Relaxed structures: Ga2SbF

In Ga2SbF, every Ga atom was replaced by Al or In. Each began in the structure of Ga2SbF, and the atoms and the lattice relaxed within its symmetry.

Al2SbF (P-6m2), held on the lattice of Ga2SbF, relaxed in rev-vdW-DF2 (VASP):
{"group": "P-6m2", "cell": {"a": 3.644, "c": 17.359}, "sites": [["Al", "2g", 0, 0, 0.0781], ["Al", "2i", "2/3", "1/3", 0.4255], ["F", "2i", "2/3", "1/3", 0.1121], ["Sb", "2h", "1/3", "2/3", 0.3236]]}
